ZnPb4Se5 (I-4m2)

ZnPb4Se5 was derived from MgPb4Te5 (I-4m2; itself made from MgHg4Te5 by substitution) by replacing Te by Se, then replacing Mg by Zn.

The geometry is from PBEsol (VASP, 450 eV cutoff) under symmetry constraints. Single-point runs followed with r2SCAN (VASP). Values from the machine-learned potential PET-OMat-S follow a separate relaxation.

Computing times, on virtual CPUs of a shared server
Method | k-points | One run
PBEsol (VASP) | 6×6×6 | 2.8 min on 2 CPUs
r2SCAN (VASP) | 6×6×6 | 27 min on 2 CPUs
PET-OMat-S | n/a | under 1 s on 1 CPU
One run is the wall time to compute the 10-atom cell from scratch, at fixed geometry with those k-points, plus any analysis of its bands, orbitals and charges, which differs between methods.

A machine-learned potential finds that this structure, once disturbed, distorts and gains at least 110 meV per atom. Spin-orbit coupling is left out of the properties listed below, though the crystal holds Pb. In r2SCAN, the valence edge lies off the points of symmetry and was only roughly located, which at times puts the hole mass 10% or more off.

The crystal is tetragonal (I-4m2). Its primitive cell in extended XYZ format, in Å:
10
Lattice="0 -4.4327 0 -4.4327 0 0 2.2164 -2.2164 -17.6194" pbc="T T T"
Zn -2.216 -2.216 0
Se 0 -2.216 -8.81
Se -2.216 -4.433 -12.608
Se 0 -2.216 -16.425
Se 0 -2.216 -1.194
Se -2.216 -4.433 -5.011
Pb 0 -4.433 -3.109
Pb -2.216 -2.216 -6.907
Pb 0 -4.433 -10.713
Pb -2.216 -2.216 -14.511

Zn has 4 Se at 2.52 Å; Pb has 4 Se at 2.92 to 2.93 Å.

Property | Method and value
Band gap (eV) | PBEsol gives 0.23, r2SCAN gives 0.46
Formation energy (eV/atom) | PBEsol gives −0.309, PET-OMat-S gives −0.424
Volume per atom (Å³) | PBEsol gives 34.62, PET-OMat-S gives 36.51
Harmonic-mean electron mass (m_e) | r2SCAN gives 0.565
Harmonic-mean hole mass (m_e) | r2SCAN gives 0.54

At 0 K, PET-OMat-S finds a vibration that is very soft or unstable.